Relaxed structures: Ge2Sb2Te5

In Ge2Sb2Te5, every Te atom was replaced by S or Se. Each began in the structure of Ge2Sb2Te5, and the atoms and the lattice relaxed within its symmetry.

Ge2Sb2Te5 (Cm), relaxed in PBEsol (SIESTA):
{"group": "Cm", "cell": {"a": 13.377, "b": 6.037, "c": 9.447, "beta": 134.73}, "sites": [["Ge", "2a", 0.0869, 0, 0.3636], ["Ge", "2a", 0.4847, 0, 0.9815], ["Sb", "2a", 0.1886, 0.5, 0.8044], ["Sb", "2a", 0.3184, 0, 0.2105], ["Te", "2a", 0.0007, 0, 0.9978], ["Te", "2a", 0.1152, 0.5, 0.41], ["Te", "2a", 0.2008, 0, 0.7975], ["Te", "2a", 0.3095, 0.5, 0.2265], ["Te", "2a", 0.3952, 0, 0.6083]]}

Ge2Sb2S5 (Cm), unstable to distortion according to a learned potential, relaxed in PBEsol (SIESTA):
{"group": "Cm", "cell": {"a": 12.233, "b": 5.45, "c": 8.644, "beta": 134.48}, "sites": [["Ge", "2a", 0.0951, 0, 0.3779], ["Ge", "2a", 0.4865, 0, 0.9837], ["S", "2a", 0.0039, 0, 0.0155], ["S", "2a", 0.0935, 0.5, 0.3891], ["S", "2a", 0.2135, 0, 0.8114], ["S", "2a", 0.3066, 0.5, 0.201], ["S", "2a", 0.4042, 0, 0.6104], ["Sb", "2a", 0.1871, 0.5, 0.7917], ["Sb", "2a", 0.3095, 0, 0.2192]]}
